Crystal record: Na6Cr6NiO14 (R-3)

The starting structure is that of Na6Ni7O14 (R-3), with the Ni on one of its sites replaced by Cr.

VASP relaxed the atoms and the lattice in PBE+U, with PBE PAW potentials (O, Na_pv, Cr_pv, Ni_pv), a 520 eV cutoff, Gaussian smearing of 0.05 eV, U = 3.7 eV on Cr d, U = 6.2 eV on Ni d and 4×4×4 k-points along the computed cell's own vectors. r2SCAN was run once at that geometry, with no U, from the same starting spins. Its potential for Cr has the 3p shell in the core. The spins are collinear and spin–orbit coupling is left out, so no moment has an orbital part. An atom's moment is the part within a sphere round it, so the atoms' moments needn't add up to the cell's. In a test, such moments on V to Ni lay typically 0.2 to 0.4 μB from measured ordered moments. In a test, a search of spin orders like the one below ended with antiparallel spins for three in four known antiferromagnets, and with parallel ones for seven in eight ferromagnets.

Computing times, on virtual CPUs of a shared server
Method | k-points | Work | Runs | Total CPU time
PBE+U (VASP) | 4×4×4 | 1 cell of 27 atoms, relaxed | 10 | 16 h
r2SCAN (VASP) | 4×4×4 | 1 cell of 27 atoms, fixed geometry | 1 | 89 min
A total includes any relaxation, mostly from another method's geometry, and further runs for band edges, spin states, other properties or references, whose cells and meshes can differ.

In a metal, r2SCAN tends to overstate moments. The PBE+U formation energy is against the pure elements, each relaxed by the same method but with no U on Cr or Ni. It includes the fitted corrections of Wang et al. (2021) that the Materials Project uses: −0.687 eV for each O, −1.999 eV for each Cr and −2.541 eV for each Ni. In a test on known compounds, such values lay typically 0.05 eV per atom from measured enthalpies, and over 0.18 in one case of ten. It doesn't show whether the crystal is stable against other compounds.

The crystal is trigonal, R-3 (No. 148, hexagonal axes), with a = 7.976 Å, c = 16.176 Å. These and the sites are of the conventional cell, and the computed one has 27 atoms.

Element | Site | Position | Spin moment in PBE+U (μB) | Spin moment in r2SCAN (μB)
O | 18f | 0.2411, 0.0482, 0.1042 | −0.08 | −0.04
O | 18f | 0.1380, 0.4205, 0.2332 | −0.06 | 0.01
O | 6c | 0, 0, 0.2302 | −0.06 | −0.02
Na | 18f | 0.1433, 0.4187, 0.0012 | 0.00 | 0.00
Cr | 18f | 0.1901, 0.2387, 0.1651 | 2.82 | 2.71
Ni | 3b | 0, 0, 1/2 | 1.71 | 1.52

Property | Method and value
Net spin moment of the 27-atom cell | PBE+U gives 18.00 μB, r2SCAN gives 17.99 μB
Formation energy | PBE+U gives −2.102 eV/atom
Volume | PBE+U gives 11.00 Å³ per atom

In PBE+U the state given has parallel spins, and no gap or one of under 0.1 eV. Its spins started with sizes of 4 μB on Cr and 1 μB on Ni. The crystal was first relaxed from a start with parallel spins, and two other patterns of signs were then tried at that geometry. The first state is the one given. The nearest other had antiparallel spins that don't cancel, with a net moment of 4.10 μB for this cell, and lay 118 meV per atom of Cr or Ni above it. An order that wasn't tried may lie lower. The relaxation kept the symmetry of the atoms and their starting spins. Any distortions of under 0.02 Å were then averaged out.